Relaxed structures: Nb2Cr3Al

One point defect at a time was put into Nb2Cr3Al: Al-on-Cr antisite; Nb vacancy; Al-on-Nb antisite. The perfect cell has 24 atoms. Its lattice was held, and the atoms relaxed.

Nb2Cr3Al (R-3m), relaxed in r2SCAN:
{"group": "R-3m", "cell": {"a": 4.816, "c": 12.647}, "sites": [["Al", "3a", 0, 0, 0], ["Cr", "9d", 0, 0.5, 0.5], ["Nb", "6c", 0, 0, 0.3778]]}

Nb2Cr3Al (R-3m), relaxed in PBEsol:
{"group": "R-3m", "cell": {"a": 4.789, "c": 12.553}, "sites": [["Al", "3a", 0, 0, 0], ["Cr", "9d", 0, 0.5, 0.5], ["Nb", "6c", 0, 0, 0.3776]]}

Nb2Cr3Al (R-3m), relaxed in r2SCAN+rVV10:
{"group": "R-3m", "cell": {"a": 4.807, "c": 12.615}, "sites": [["Al", "3a", 0, 0, 0], ["Cr", "9d", 0, 0.5, 0.5], ["Nb", "6c", 0, 0, 0.3777]]}

A neutral Al-on-Cr antisite in Nb2Cr3Al (R-3m), 24-atom cell, relaxed in r2SCAN:
{"group": "C2/m", "cell": {"a": 10.1, "b": 9.633, "c": 6.979, "beta": 93.76}, "sites": [["Al", "2a", 0, 0, 0], ["Al", "4h", 0, 0.2502, 0.5], ["Al", "4i", 0.2485, 0.5, 0.9966], ["Cr", "2b", 0, 0.5, 0], ["Cr", "4f", 0.25, 0.25, 0.5], ["Cr", "8j", 0.1257, 0.376, 0.2506], ["Cr", "8j", 0.1325, 0.1294, 0.2576], ["Nb", "4i", 0.1267, 0.5, 0.6235], ["Nb", "4i", 0.127, 0, 0.6205], ["Nb", "8j", 0.1219, 0.253, 0.8765]]}

A neutral Al-on-Cr antisite in Nb2Cr3Al (R-3m), 24-atom cell, relaxed in PBEsol:
{"group": "C2/m", "cell": {"a": 10.03, "b": 9.577, "c": 6.934, "beta": 93.66}, "sites": [["Al", "2a", 0, 0, 0], ["Al", "4h", 0, 0.2502, 0.5], ["Al", "4i", 0.2483, 0.5, 0.9963], ["Cr", "2b", 0, 0.5, 0], ["Cr", "4f", 0.25, 0.25, 0.5], ["Cr", "8j", 0.1255, 0.376, 0.2503], ["Cr", "8j", 0.1324, 0.1293, 0.2576], ["Nb", "4i", 0.1263, 0.5, 0.6233], ["Nb", "4i", 0.1271, 0, 0.6204], ["Nb", "8j", 0.1222, 0.2527, 0.8762]]}

A neutral Al-on-Cr antisite in Nb2Cr3Al (R-3m), 24-atom cell, relaxed in r2SCAN+rVV10:
{"group": "C2/m", "cell": {"a": 10.076, "b": 9.613, "c": 6.963, "beta": 93.73}, "sites": [["Al", "2a", 0, 0, 0], ["Al", "4h", 0, 0.2502, 0.5], ["Al", "4i", 0.2485, 0.5, 0.9966], ["Cr", "2b", 0, 0.5, 0], ["Cr", "4f", 0.25, 0.25, 0.5], ["Cr", "8j", 0.1257, 0.376, 0.2506], ["Cr", "8j", 0.1324, 0.1293, 0.2575], ["Nb", "4i", 0.1266, 0.5, 0.6234], ["Nb", "4i", 0.127, 0, 0.6206], ["Nb", "8j", 0.122, 0.2529, 0.8765]]}

A neutral Nb vacancy in Nb2Cr3Al (R-3m), 24-atom cell, relaxed in r2SCAN:
{"group": "R3m", "cell": {"a": 9.633, "c": 12.647}, "sites": [["Al", "3a", 0, 0, 0.9983], ["Al", "9b", 0.0043, 0.5022, 0.0006], ["Cr", "9b", 0.084, 0.168, 0.1636], ["Cr", "9b", 0.1697, 0.0849, 0.8344], ["Cr", "18c", 0.0852, 0.4169, 0.1676], ["Nb", "3a", 0, 0, 0.6228], ["Nb", "9b", 0.0009, 0.5005, 0.3779], ["Nb", "9b", 0.1678, 0.3356, 0.9552]]}

A neutral Nb vacancy in Nb2Cr3Al (R-3m), 24-atom cell, relaxed in PBEsol:
{"group": "R3m", "cell": {"a": 9.577, "c": 12.553}, "sites": [["Al", "3a", 0, 0, 0.998], ["Al", "9b", 0.0066, 0.5033, 0.001], ["Cr", "9b", 0.0837, 0.1674, 0.1635], ["Cr", "9b", 0.1693, 0.0846, 0.834], ["Cr", "18c", 0.0855, 0.4171, 0.1682], ["Nb", "3a", 0, 0, 0.6227], ["Nb", "9b", 0.0011, 0.5006, 0.3775], ["Nb", "9b", 0.1672, 0.3345, 0.9549]]}

A neutral Nb vacancy in Nb2Cr3Al (R-3m), 24-atom cell, relaxed in r2SCAN+rVV10:
{"group": "R3m", "cell": {"a": 9.613, "c": 12.615}, "sites": [["Al", "3a", 0, 0, 0.9983], ["Al", "9b", 0.0046, 0.5023, 0.0006], ["Cr", "9b", 0.0839, 0.1679, 0.1637], ["Cr", "9b", 0.1697, 0.0848, 0.8343], ["Cr", "18c", 0.0854, 0.417, 0.1676], ["Nb", "3a", 0, 0, 0.6228], ["Nb", "9b", 0.001, 0.5005, 0.3779], ["Nb", "9b", 0.168, 0.3359, 0.9554]]}

A neutral Al-on-Nb antisite in Nb2Cr3Al (R-3m), 24-atom cell, relaxed in r2SCAN:
{"group": "R3m", "cell": {"a": 9.633, "c": 12.647}, "sites": [["Al", "3a", 0, 0, 0.0005], ["Al", "3a", 0, 0, 0.3808], ["Al", "9b", 0.1671, 0.3342, 0.3331], ["Cr", "9b", 0.083, 0.166, 0.167], ["Cr", "9b", 0.1667, 0.0834, 0.8339], ["Cr", "18c", 0.0847, 0.4169, 0.1658], ["Nb", "3a", 0, 0, 0.6179], ["Nb", "9b", 0.0014, 0.5007, 0.3783], ["Nb", "9b", 0.1671, 0.3341, 0.9563]]}

A neutral Al-on-Nb antisite in Nb2Cr3Al (R-3m), 24-atom cell, relaxed in PBEsol:
{"group": "R3m", "cell": {"a": 9.577, "c": 12.553}, "sites": [["Al", "3a", 0, 0, 0.0003], ["Al", "3a", 0, 0, 0.3808], ["Al", "9b", 0.167, 0.3339, 0.3332], ["Cr", "9b", 0.083, 0.1659, 0.1669], ["Cr", "9b", 0.1665, 0.0832, 0.8337], ["Cr", "18c", 0.0849, 0.4174, 0.1661], ["Nb", "3a", 0, 0, 0.6186], ["Nb", "9b", 0.0014, 0.5007, 0.378], ["Nb", "9b", 0.1669, 0.3337, 0.9562]]}

A neutral Al-on-Nb antisite in Nb2Cr3Al (R-3m), 24-atom cell, relaxed in r2SCAN+rVV10:
{"group": "R3m", "cell": {"a": 9.613, "c": 12.615}, "sites": [["Al", "3a", 0, 0, 0.0005], ["Al", "3a", 0, 0, 0.3806], ["Al", "9b", 0.1671, 0.3341, 0.3331], ["Cr", "9b", 0.083, 0.166, 0.1671], ["Cr", "9b", 0.1667, 0.0834, 0.8339], ["Cr", "18c", 0.0847, 0.417, 0.1658], ["Nb", "3a", 0, 0, 0.6181], ["Nb", "9b", 0.0014, 0.5007, 0.3782], ["Nb", "9b", 0.1671, 0.3341, 0.9564]]}
